Relaxed structures: MgTe

In MgTe, every Mg atom was replaced by Ca, Zn or Cd. Each began in the structure of MgTe, and the atoms and the lattice relaxed within its symmetry.

MgTe (Pmmn), relaxed in r2SCAN:
{"group": "Pmmn", "origin": 2, "cell": {"a": 4.56, "b": 14.068, "c": 6.747}, "sites": [["Mg", "2a", 0.25, 0.25, 0.0654], ["Mg", "4e", 0.25, 0.5993, 0.4387], ["Te", "2b", 0.25, 0.75, 0.1705], ["Te", "4e", 0.25, 0.0934, 0.3192]]}

MgTe (Pmmn), relaxed in PBEsol:
{"group": "Pmmn", "origin": 2, "cell": {"a": 4.531, "b": 13.982, "c": 6.786}, "sites": [["Mg", "2a", 0.25, 0.25, 0.07], ["Mg", "4e", 0.25, 0.6001, 0.4337], ["Te", "2b", 0.25, 0.75, 0.1648], ["Te", "4e", 0.25, 0.0946, 0.3253]]}

MgTe (Pmmn), relaxed in r2SCAN+D3(BJ):
{"group": "Pmmn", "origin": 2, "cell": {"a": 4.53, "b": 14.061, "c": 6.534}, "sites": [["Mg", "2a", 0.25, 0.25, 0.0536], ["Mg", "4e", 0.25, 0.5983, 0.4554], ["Te", "2b", 0.25, 0.75, 0.1871], ["Te", "4e", 0.25, 0.0879, 0.2956]]}

CaTe (Pmmn), relaxed in r2SCAN:
{"group": "Pmmn", "origin": 2, "cell": {"a": 5.092, "b": 15.936, "c": 6.984}, "sites": [["Ca", "2a", 0.25, 0.25, 0.0866], ["Ca", "4e", 0.25, 0.5964, 0.4199], ["Te", "2b", 0.25, 0.75, 0.156], ["Te", "4e", 0.25, 0.0926, 0.3332]]}

CaTe (Pmmn), relaxed in PBEsol:
{"group": "Pmmn", "origin": 2, "cell": {"a": 5.015, "b": 15.721, "c": 7.003}, "sites": [["Ca", "2a", 0.25, 0.25, 0.0913], ["Ca", "4e", 0.25, 0.597, 0.4158], ["Te", "2b", 0.25, 0.75, 0.1509], ["Te", "4e", 0.25, 0.0932, 0.3383]]}

ZnTe (Pmmn), relaxed in r2SCAN:
{"group": "Pmmn", "origin": 2, "cell": {"a": 4.311, "b": 13.361, "c": 6.44}, "sites": [["Te", "2b", 0.25, 0.75, 0.1632], ["Te", "4e", 0.25, 0.0933, 0.3241], ["Zn", "2a", 0.25, 0.25, 0.0697], ["Zn", "4e", 0.25, 0.6066, 0.44]]}

CdTe (Pmmn), relaxed in r2SCAN:
{"group": "Pmmn", "origin": 2, "cell": {"a": 4.627, "b": 14.335, "c": 6.911}, "sites": [["Cd", "2a", 0.25, 0.25, 0.0779], ["Cd", "4e", 0.25, 0.6071, 0.4348], ["Te", "2b", 0.25, 0.75, 0.1567], ["Te", "4e", 0.25, 0.0929, 0.3291]]}

CdTe (Pmmn), relaxed in PBEsol:
{"group": "Pmmn", "origin": 2, "cell": {"a": 4.59, "b": 14.108, "c": 6.926}, "sites": [["Cd", "2a", 0.25, 0.25, 0.0868], ["Cd", "4e", 0.25, 0.6071, 0.4215], ["Te", "2b", 0.25, 0.75, 0.1445], ["Te", "4e", 0.25, 0.0955, 0.3441]]}

CdTe (Pmmn), relaxed in r2SCAN+D3(BJ):
{"group": "Pmmn", "origin": 2, "cell": {"a": 4.591, "b": 14.179, "c": 6.351}, "sites": [["Cd", "2a", 0.25, 0.25, 0.0312], ["Cd", "4e", 0.25, 0.6029, 0.5168], ["Te", "2b", 0.25, 0.75, 0.2254], ["Te", "4e", 0.25, 0.0727, 0.2373]]}
